Crystal record: Mn3Fe3Pd2Ni4 (P2/m)

This crystal was derived from Mn3Fe3Pt2Ni4 (P2/m; itself made from NiFe by substitution) by replacing Pt by Pd.

Method
Quantum ESPRESSO relaxed the cell in PBEsol, with GBRV 1.5 ultrasoft PBEsol pseudopotentials, cutoffs of 45 Ry for the orbitals and 360 Ry for the density, and Gaussian smearing of 0.1 eV. That geometry also served for r2SCAN (VASP) and OFR2 (VASP).

Computing times, on virtual CPUs of a shared Intel Xeon server
Method | k-points | One run
PBEsol (Quantum ESPRESSO) | 5×13×5 | 15 min on 16 CPUs
r2SCAN (VASP) | 5×13×5 | not given
OFR2 (VASP) | 5×13×5 | not given
One run is the wall time to compute the 12-atom cell from scratch, at fixed geometry with those k-points, plus any analysis of its bands, orbitals and charges, which differs between methods.

The formation energy's elemental references include antiferromagnetic fcc Mn. OFR2 is an orbital-free form of r2SCAN, made for metals, which takes the density's Laplacian in place of the kinetic energy density. The density of states is a broadened average over interpolated bands, and can be 20% or more from the value at the Fermi level itself. The spins were started parallel, and another order may lie lower.

Properties
Property | Method and value
Formation energy (eV/atom) | PBEsol gives 0.027
Spin moment per atom (μB) | PBEsol gives 1.86, r2SCAN gives 1.97, OFR2 gives 1.88
Volume per atom (Å³) | PBEsol gives 12.13
Density of states within 0.4 eV of E_F (states/eV per atom) | PBEsol gives 0.86, r2SCAN gives 0.56, OFR2 gives 0.68

It has no band gap in PBEsol, and the states at the Fermi level are mainly Fe d, Mn d and Ni d. The machine-learned potential SevenNet-l3i5 has no result, as it relaxes the crystal to another structure.

Stability
In PBEsol it is unstable against its elements.

Structure
The crystal is monoclinic, P2/m (No. 10), with a = 7.445 Å, b = 2.644 Å, c = 7.879 Å, β = 110.1°. Its sites are Mn 2m (0.515, 0, 0.166), 1g (1/2, 0, 1/2); Fe 1a (0, 0, 0), 2m (0.010, 0, 0.661); Ni 2n (0.759, 1/2, 0.088), 2n (0.248, 1/2, 0.582); Pd 2n (0.246, 1/2, 0.248).